Relaxed structures: SnGe2SiO8

A uniaxial stress strained SnGe2SiO8 along [010]. Positive strain is tensile. Indices refer to the conventional cell of the ordered crystal (Pmmm). The atoms and the rest of the lattice relaxed, so that the only stress is the imposed one.

SnGe2SiO8 (Pmmm), -2% uniaxial strain along [010], relaxed in PBE (VASP):
{"group": "Pmmm", "cell": {"a": 2.971, "b": 6.212, "c": 6.438}, "sites": [["Ge", "1a", 0, 0, 0], ["Ge", "1f", 0.5, 0.5, 0], ["O", "2m", 0, 0.3065, 0], ["O", "2n", 0, 0.2193, 0.5], ["O", "2s", 0.5, 0, 0.1839], ["O", "2t", 0.5, 0.5, 0.3154], ["Si", "1g", 0, 0.5, 0.5], ["Sn", "1d", 0.5, 0, 0.5]]}

SnGe2SiO8 (Pmmm), -1% uniaxial strain along [010], relaxed in PBE (VASP):
{"group": "Pmmm", "cell": {"a": 2.957, "b": 6.275, "c": 6.447}, "sites": [["Ge", "1a", 0, 0, 0], ["Ge", "1f", 0.5, 0.5, 0], ["O", "2m", 0, 0.3068, 0], ["O", "2n", 0, 0.2193, 0.5], ["O", "2s", 0.5, 0, 0.1838], ["O", "2t", 0.5, 0.5, 0.3161], ["Si", "1g", 0, 0.5, 0.5], ["Sn", "1d", 0.5, 0, 0.5]]}

SnGe2SiO8 (Pmmm), +1% uniaxial strain along [010], relaxed in PBE (VASP):
{"group": "Pmmm", "cell": {"a": 2.932, "b": 6.402, "c": 6.466}, "sites": [["Ge", "1a", 0, 0, 0], ["Ge", "1f", 0.5, 0.5, 0], ["O", "2m", 0, 0.3076, 0], ["O", "2n", 0, 0.219, 0.5], ["O", "2s", 0.5, 0, 0.1834], ["O", "2t", 0.5, 0.5, 0.3174], ["Si", "1g", 0, 0.5, 0.5], ["Sn", "1d", 0.5, 0, 0.5]]}

SnGe2SiO8 (Pmmm), +2% uniaxial strain along [010], relaxed in PBE (VASP):
{"group": "Pmmm", "cell": {"a": 2.921, "b": 6.465, "c": 6.477}, "sites": [["Ge", "1a", 0, 0, 0], ["Ge", "1f", 0.5, 0.5, 0], ["O", "2m", 0, 0.3082, 0], ["O", "2n", 0, 0.2186, 0.5], ["O", "2s", 0.5, 0, 0.1831], ["O", "2t", 0.5, 0.5, 0.3181], ["Si", "1g", 0, 0.5, 0.5], ["Sn", "1d", 0.5, 0, 0.5]]}

SnGe2SiO8 (Pmmm), +2% uniaxial strain along [010], other dimensions held, relaxed in PBE (VASP):
{"group": "Pmmm", "cell": {"a": 2.945, "b": 6.456, "c": 6.465}, "sites": [["Ge", "1a", 0, 0, 0], ["Ge", "1d", 0.5, 0, 0.5], ["O", "2o", 0.5, 0.183, 0], ["O", "2p", 0.5, 0.3177, 0.5], ["O", "2q", 0, 0, 0.3081], ["O", "2r", 0, 0.5, 0.2185], ["Si", "1g", 0, 0.5, 0.5], ["Sn", "1f", 0.5, 0.5, 0]]}
